Relaxed structures: MnCr2WO8

One point defect at a time was put into MnCr2WO8: O vacancy (next to 2 Cr and 1 Mn); O vacancy (next to 1 Cr, 1 Mn and 1 W); Cr vacancy. The perfect cell has 24 atoms. Its lattice was held, and the atoms relaxed.

A neutral O vacancy (next to 2 Cr and 1 Mn) in MnCr2WO8 (Cmmm), 24-atom cell, spin-polarized, not the ground state, relaxed in r2SCAN:
{"group": "Imm2", "cell": {"a": 6.458, "b": 11.81, "c": 6.353}, "sites": [["Cr", "4d", 0, 0.1353, 0.5083], ["Cr", "4d", 0, 0.3814, 0.5056], ["Mn", "2a", 0, 0, 0.9704], ["Mn", "2b", 0, 0.5, 0.0053], ["O", "2a", 0, 0, 0.6592], ["O", "2b", 0, 0.5, 0.301], ["O", "2b", 0, 0.5, 0.7077], ["O", "4d", 0, 0.252, 0.7007], ["O", "4d", 0, 0.2562, 0.3023], ["O", "8e", 0.1904, 0.1229, 0.0071], ["O", "8e", 0.2036, 0.3629, 0.9938], ["W", "4d", 0, 0.251, 0.0075]]}

A neutral O vacancy (next to 2 Cr and 1 Mn) in MnCr2WO8 (Cmmm), 24-atom cell, spin-polarized, not the ground state, relaxed in PBEsol:
{"group": "Imm2", "cell": {"a": 6.421, "b": 11.673, "c": 6.354}, "sites": [["Cr", "4d", 0, 0.1262, 0.5058], ["Cr", "4d", 0, 0.3799, 0.502], ["Mn", "2a", 0, 0, 0.9814], ["Mn", "2b", 0, 0.5, 0.0002], ["O", "2a", 0, 0, 0.6779], ["O", "2b", 0, 0.5, 0.301], ["O", "2b", 0, 0.5, 0.7012], ["O", "4d", 0, 0.2524, 0.7001], ["O", "4d", 0, 0.2544, 0.3031], ["O", "8e", 0.1927, 0.1246, 0.0076], ["O", "8e", 0.2043, 0.3744, 0.9942], ["W", "4d", 0, 0.2553, 0.0026]]}

A neutral O vacancy (next to 1 Cr, 1 Mn and 1 W) in MnCr2WO8 (Cmmm), 24-atom cell, spin-polarized, not the ground state, relaxed in r2SCAN:
23
Lattice="6.3525 0 0 0 -6.4576 0 -3.1763 3.2288 -5.9048" pbc="T T T"
Mn 3.161 -3.216 -5.85
O -1.902 -0.004 -5.896
O 1.872 -0.004 -5.896
O -1.274 3.194 -5.863
O 1.244 3.194 -5.863
Cr -0.015 -2.927 -4.468
Cr 3.161 -0.007 -4.479
O 3.161 -1.949 -4.396
O -0.015 -1.021 -4.376
O 3.161 1.95 -4.401
W 3.161 -3.262 -2.99
O -1.259 -3.209 -2.987
O 1.229 -3.209 -2.987
O 1.825 0.014 -2.967
O 4.497 0.014 -2.967
W -0.015 -0.195 -2.643
O 3.161 -4.545 -1.644
O -0.015 -5.205 -1.456
O 3.161 -1.968 -1.54
Cr -0.015 -3.31 -1.425
Cr 3.161 -0.017 -1.434
O -0.015 -1.382 -1.306
Mn 3.161 -3.212 -0.055

A neutral O vacancy (next to 1 Cr, 1 Mn and 1 W) in MnCr2WO8 (Cmmm), 24-atom cell, spin-polarized, not the ground state, relaxed in PBEsol:
23
Lattice="6.3545 0 0 0 -6.4211 0 -3.1772 3.2106 -5.8366" pbc="T T T"
Mn 3.162 -3.2 -5.791
O -1.912 -0.004 -5.828
O 1.882 -0.004 -5.828
O -1.255 3.158 -5.784
O 1.225 3.158 -5.784
Cr -0.015 -2.915 -4.408
O 3.162 -1.911 -4.36
Cr 3.162 -0.003 -4.425
O 3.162 1.912 -4.362
O -0.015 -1.027 -4.344
W 3.162 -3.234 -2.971
O -1.253 -3.198 -2.946
O 1.223 -3.198 -2.946
O 1.843 0.014 -2.934
O 4.481 0.014 -2.934
W -0.015 -0.177 -2.626
O 3.162 -4.527 -1.6
O 3.162 -1.935 -1.516
O -0.015 -5.149 -1.425
Cr -0.015 -3.287 -1.408
Cr 3.162 -0.008 -1.406
O -0.015 -1.386 -1.29
Mn 3.162 -3.2 -0.073

A neutral Cr vacancy in MnCr2WO8 (Cmmm), 24-atom cell, spin-polarized, not the ground state, relaxed in r2SCAN:
23
Lattice="6.3525 0 0 0 -6.4576 0 -3.1763 3.2288 -5.9048" pbc="T T T"
O -1.931 0 -5.886
O 1.931 0 -5.886
O 3.176 -1.974 -4.44
O 0 -1.243 -4.448
Cr 3.176 0 -4.435
O 0 1.243 -4.448
O 3.176 1.974 -4.44
W 0 0 -3.142
W 3.176 -3.229 -3.03
O 1.933 0 -2.912
O 4.419 0 -2.912
O -1.372 -3.229 -2.708
O 1.372 -3.229 -2.708
O 0 -5.206 -1.505
O 0 -1.252 -1.505
O 3.176 -4.532 -1.414
Cr 0 -3.229 -1.424
O 3.176 -1.926 -1.414
Cr 3.176 0 -1.242
O 1.854 0 -0.2
O 4.498 0 -0.2
Mn 0 0 -0.148
Mn 3.176 -3.229 -0.03

A neutral Cr vacancy in MnCr2WO8 (Cmmm), 24-atom cell, spin-polarized, not the ground state, relaxed in PBEsol:
23
Lattice="6.3545 0 0 0 -6.4211 0 -3.1772 3.2106 -5.8366" pbc="T T T"
O -1.956 0 -5.822
O 1.956 0 -5.822
O 3.177 -1.953 -4.39
O 0 -1.244 -4.413
Cr 3.177 0 -4.396
O 0 1.244 -4.413
O 3.177 1.953 -4.39
W 0 0 -3.085
W 3.177 -3.211 -2.954
O 1.946 0 -2.898
O 4.408 0 -2.898
O -1.352 -3.211 -2.659
O 1.352 -3.211 -2.659
O 0 -5.16 -1.501
O 0 -1.261 -1.501
O 3.177 -4.516 -1.408
Cr 0 -3.211 -1.426
O 3.177 -1.905 -1.408
Cr 3.177 0 -1.225
O 1.851 0 -0.19
O 4.503 0 -0.19
Mn 0 0 -0.118
Mn 3.177 -3.211 -0.014
